Crystal record: Rb2LiCrH6 (P-3m1)

The starting structure is a calculated one, made by putting other elements into a structure from the Materials Project or the Crystallography Open Database and relaxing it with the learned potential PET-OMat.

VASP relaxed the cell in PBEsol, with PBE PAW potentials (H, Li_sv, Cr_pv, Rb_sv), a 520 eV cutoff, Gaussian smearing of 0.02 eV. That geometry also served for the hybrid HSE06 (VASP). A copy was also relaxed with the machine-learned potential MACE-MPA-0.

Computing times, on virtual CPUs of a shared Intel Xeon server
Method | k-points | One run
PBEsol (VASP) | 5×5×6 | not given
mTASK (VASP) | 5×5×6 | not given
MS2 (GPAW) | 5×5×6 | 2.8 min on 6 CPUs
CAM-B3LYP (VASP) | 3×3×3 | not given
HSE06 (VASP) | 3×3×3 | not given
MACE-MPA-0 | n/a | under 1 s on 1 CPU
PBEsol+DMFT (w2dynamics) | 8×6×6 | not given
One run is the wall time to compute the 10-atom cell from scratch, at fixed geometry with those k-points, plus any analysis of its bands, orbitals and charges, which differs between methods. DMFT's k-points and times are for primitive cells, which can have fewer atoms, and one run covers its bands and all the iterations of its loop.

Bulk Rb2LiCrH6 was computed with parallel spins. At its relaxed geometry under PBEsol, one antiparallel start ends within 15 meV per magnetic atom, so the true order is left open.

Property | Method and value
Band gap (eV) | PBEsol gives 2.22, HSE06 gives 4.79
Formation energy (eV/atom) | PBEsol gives −0.228, MACE-MPA-0 gives −0.255
Spin moment per atom (μB) | PBEsol gives 0.30, HSE06 gives 0.30
Volume per atom (Å³) | PBEsol gives 14.84, MACE-MPA-0 gives 15.21

In PBEsol the valence edge is mainly Cr d; the conduction edge is mainly Cr d. CAM-B3LYP typically makes a semiconductor's gap 2.5 eV too wide. The hybrid CAM-B3LYP in the program VASP disagrees on the band gap, giving 8.16 eV. Dynamical mean-field theory (PBEsol+DMFT in w2dynamics; U = 4.5 eV and J = 0.7 eV on Cr d) describes the paramagnet at 600 K. Such results depend on U and J, and a gap is typically 0.6 eV off. The paramagnet is an insulator, whose states are 53% Cr d just below the gap and 74% just above. It has a gap of about 3.3 eV and unscreened d moments of up to 3.3 μB.

At 0 K, PBEsol finds no imaginary vibration at the zone centre.

The crystal is trigonal, P-3m1 (No. 164), with a = 5.882 Å, c = 4.954 Å. Its sites are H 6i (0.2689, 0.1344, 0.285); Li 1a (0, 0, 0); Cr 1b (0, 0, 1/2); Rb 2d (1/3, 2/3, 0.254).